Ho2NiRuO6 (P21/c)

The starting structure is Materials Project mp-1211920.

Method
VASP relaxed the atoms and the lattice in PBE+U, with PBE PAW potentials (O, Ni_pv, Ru_pv, Ho_3), a 520 eV cutoff, Gaussian smearing of 0.05 eV, U = 6.2 eV on Ni d and 5×4×3 k-points along the computed cell's own vectors. r2SCAN was run once at that geometry, with no U, from the same starting spins. The spins are collinear and spin–orbit coupling is left out, so no moment has an orbital part. An atom's moment is the part within a sphere round it, so the atoms' moments needn't add up to the cell's. In a test, such moments on V to Ni lay typically 0.2 to 0.4 μB from measured ordered moments. In a test, a search of spin orders like the one below ended with antiparallel spins for three in four known antiferromagnets, and with parallel ones for seven in eight ferromagnets.

Computing times, on virtual CPUs of a shared Intel Xeon server
Method | k-points | Work | Runs | Total CPU time
PBE+U (VASP) | 5×4×3 | 1 cell of 20 atoms, relaxed | 9 | 6.2 h
r2SCAN (VASP) | 5×4×3 | 1 cell of 20 atoms, fixed geometry | 1 | 4.7 h
A total includes any relaxation, mostly from another method's geometry, and further runs for band edges, spin states, other properties or references, whose cells and meshes can differ.

The 4f electrons of Ho are frozen in the core, as in Ho³⁺, so no computed moment includes theirs. By Hund's rules the free ion has 10 μB, from spin and orbit together, and a crystal's field can lower that. In a metal, r2SCAN tends to overstate moments. The PBE+U formation energy is against the pure elements, each relaxed by the same method but with no U on Ni. It includes the fitted corrections of Wang et al. (2021) that the Materials Project uses: −0.687 eV for each O and −2.541 eV for each Ni. In a test on known compounds, such values lay typically 0.05 eV per atom from measured enthalpies, and over 0.18 in one case of ten. It doesn't show whether the crystal is stable against other compounds.

Structure
The crystal is monoclinic (P21/c). Its 20-atom cell in extended XYZ format, in Å:
20
Lattice="5.2705 0 -0.0047 0 5.7137 0 -5.2593 0 7.5953" pbc="T T T"
O 0.674 5.456 5.727
O -0.663 0.258 1.864
O -3.292 2.599 5.661
O 3.303 3.115 1.929
O -0.935 1.733 7.104
O 0.947 3.981 0.486
O -1.683 4.589 4.284
O 1.694 1.124 3.307
O -1.641 4.636 7.141
O 1.653 1.078 0.45
O -0.977 1.779 4.248
O 0.988 3.935 3.343
Ni 0.006 0 3.795
Ni 2.635 2.857 -0.002
Ru 0 0 0
Ru -2.63 2.857 3.798
Ho -0.133 3.314 5.685
Ho 0.145 2.4 1.906
Ho -2.485 0.457 5.704
Ho 2.496 5.257 1.887

Spin moments in μB, without the 4f electrons of Ho, in the same order of atoms:
PBE+U: −0.06 −0.06 −0.06 −0.06 −0.04 −0.04 −0.04 −0.04 −0.04 −0.04 −0.04 −0.04 1.74 1.74 −1.34 −1.34 −0.02 −0.02 −0.02 −0.02
r2SCAN: −0.04 −0.04 −0.04 −0.04 0.00 0.00 0.00 0.00 −0.02 −0.02 −0.02 −0.02 1.58 1.58 −1.40 −1.40 −0.02 −0.02 −0.02 −0.02

Results
Net spin moment of the 20-atom cell, without the 4f electrons of Ho: PBE+U gives 0.00 μB, r2SCAN gives 0.00 μB
Formation energy: PBE+U gives −2.694 eV/atom
Volume: PBE+U gives 11.43 Å³ per atom

In PBE+U the state given has antiparallel spins that cancel, and no gap or one of under 0.1 eV. Its spins started with sizes of 3 μB on Ni and 2 μB on Ru. The crystal was first relaxed from a start with parallel spins, and two other patterns of signs were then tried at that geometry. The lower lay 37 meV per atom of Ni or Ru below the first state, so it was relaxed in its turn and is the one given. The first had parallel spins, with a net moment of 8.00 μB for this cell. An order that wasn't tried may lie lower. The relaxation kept the symmetry of the atoms and their starting spins. Any distortions of under 0.02 Å were then averaged out.